Relaxed structures: Hf2CrRh

Films of Hf2CrRh with (110) faces were cut to different thicknesses. Each has the bulk's composition, and bare surfaces. The in-plane lattice was held at the bulk's, and all atoms relaxed.

Hf2CrRh (P4/mmm), spin-polarized, relaxed in r2SCAN:
{"group": "P4/mmm", "cell": {"a": 3.219, "c": 6.524}, "sites": [["Cr", "1c", 0.5, 0.5, 0], ["Hf", "2g", 0, 0, 0.2468], ["Rh", "1d", 0.5, 0.5, 0.5]]}

The (110) surface of Hf2CrRh (P4/mmm), 4.5 Å film, spin-polarized, relaxed in r2SCAN:
8
Lattice="6.525 0 0 0 4.5515 0 0 0 15.2559" pbc="T T F"
Hf 1.687 2.276 6.452
Hf 4.838 2.276 6.452
Cr 0 0 6.686
Rh 3.262 0 6.665
Cr 0 2.276 8.569
Rh 3.262 2.276 8.59
Hf 1.687 0 8.804
Hf 4.838 0 8.804

The (110) surface of Hf2CrRh (P4/mmm), 4.5 Å film, spin-polarized, relaxed in PBEsol:
8
Lattice="6.4262 0 0 0 4.5113 0 0 0 15.2559" pbc="T T F"
Hf 1.635 2.256 6.451
Hf 4.791 2.256 6.451
Rh 3.213 0 6.68
Cr 0 0 6.819
Cr 0 2.256 8.437
Rh 3.213 2.256 8.576
Hf 1.635 0 8.805
Hf 4.791 0 8.805

The (110) surface of Hf2CrRh (P4/mmm), 6.8 Å film, spin-polarized, relaxed in r2SCAN:
12
Lattice="6.525 0 0 0 4.5515 0 0 0 17.5117" pbc="T T F"
Hf 1.673 2.276 6.441
Hf 4.852 2.276 6.441
Cr 0 0 6.58
Rh 3.262 0 6.63
Hf 1.65 0 8.756
Hf 4.875 0 8.756
Cr 0 2.276 8.756
Rh 3.262 2.276 8.756
Cr 0 0 10.931
Rh 3.262 0 10.882
Hf 1.673 2.276 11.071
Hf 4.852 2.276 11.071

The (110) surface of Hf2CrRh (P4/mmm), 6.8 Å film, spin-polarized, relaxed in PBEsol:
12
Lattice="6.4262 0 0 0 4.5113 0 0 0 17.5117" pbc="T T F"
Hf 1.598 2.256 6.481
Hf 4.828 2.256 6.481
Cr 0 0 6.638
Rh 3.213 0 6.638
Hf 1.605 0 8.756
Hf 4.821 0 8.756
Cr 0 2.256 8.756
Rh 3.213 2.256 8.756
Cr 0 0 10.874
Rh 3.213 0 10.873
Hf 1.598 2.256 11.031
Hf 4.828 2.256 11.031

The (110) surface of Hf2CrRh (P4/mmm), 9.0 Å film, spin-polarized, relaxed in r2SCAN:
16
Lattice="6.525 0 0 0 4.5515 0 0 0 19.7676" pbc="T T F"
Hf 1.684 2.276 6.422
Hf 4.841 2.276 6.422
Cr 0 0 6.566
Rh 3.262 0 6.63
Cr 0 2.276 8.626
Hf 1.621 0 8.75
Hf 4.904 0 8.75
Rh 3.262 2.276 8.707
Hf 1.621 2.276 11.018
Hf 4.904 2.276 11.018
Cr 0 0 11.142
Rh 3.262 0 11.061
Rh 3.262 2.276 13.138
Cr 0 2.276 13.202
Hf 1.684 0 13.345
Hf 4.841 0 13.345

The (110) surface of Hf2CrRh (P4/mmm), 9.0 Å film, spin-polarized, relaxed in PBEsol:
16
Lattice="6.4262 0 0 0 4.5113 0 0 0 19.7676" pbc="T T F"
Hf 1.613 2.256 6.449
Hf 4.813 2.256 6.449
Cr 0 0 6.66
Rh 3.213 0 6.664
Cr 0 2.256 8.614
Rh 3.213 2.256 8.716
Hf 1.58 0 8.773
Hf 4.846 0 8.773
Hf 1.58 2.256 10.994
Hf 4.846 2.256 10.994
Rh 3.213 0 11.052
Cr 0 0 11.154
Cr 0 2.256 13.108
Rh 3.213 2.256 13.103
Hf 1.613 0 13.318
Hf 4.813 0 13.318
